Monoclinic CdZn5Te2SSe3 from first principles

This crystal was built from CdZn5S3Se3 (Cm; itself made from ZnS by substitution) by replacing 66.7% of the S by Te in an ordered pattern.

Method
Structure relaxed by LDA in the program VASP. Relaxed separately: the machine-learned potential PET-OMAD-S.

Computing times, on virtual CPUs of a shared server
Method | k-points | One run
LDA (VASP) | 7×4×7 | 2.8 min on 8 CPUs
PET-OMAD-S | n/a | under 1 s on 1 CPU
One run is the wall time to compute the 12-atom cell from scratch, at fixed geometry with those k-points, plus any analysis of its bands, orbitals and charges, which differs between methods.

Spin-orbit coupling is left out of the properties listed below, though the crystal holds Te. The formation energy's elemental references include the S8 molecule.

Properties
Property | LDA | PET-OMAD-S
Band gap (eV) | 0.80 | n/a
Formation energy (eV/atom) | −0.559 | −0.564
Volume per atom (Å³) | 23.80 | 24.55
Bulk modulus (GPa) | n/a | 56
Harmonic-mean electron mass (m_e) | 0.094 | n/a
Harmonic-mean hole mass (m_e) | 0.22 | n/a

In LDA the gap is direct; the valence edge is mainly Te p and Se p; the conduction edge is mainly Zn s and Se s.

Stability
At 0 K, PET-OMAD-S finds no imaginary vibration in a supercell of 24 atoms. Its LDA energy of mixing from CdZn5S3Se3 and CdZn5Te3Se3 in the Cm structure is +6 meV/atom.

Structure
The crystal is monoclinic, Cm (No. 8), with a = 20.148 Å, b = 4.055 Å, c = 7.038 Å, β = 96.6°. Its sites are Te 2a (0.8733, 0, 0.960), 2a (0.0415, 0, 0.349); S 2a (0.3733, 0, 0.457); Zn 2a (0.4901, 0, 0.506), 2a (0.3338, 0, 0.753), 2a (0.0015, 0, 0.988), 2a (0.1707, 0, 0.392), 2a (0.8349, 0, 0.302); Se 2a (0.2136, 0, 0.722), 2a (0.5373, 0, 0.840), 2a (0.7127, 0, 0.255); Cd 2a (0.6675, 0, 0.892). Cd has 4 Se at 2.58 to 2.61 Å.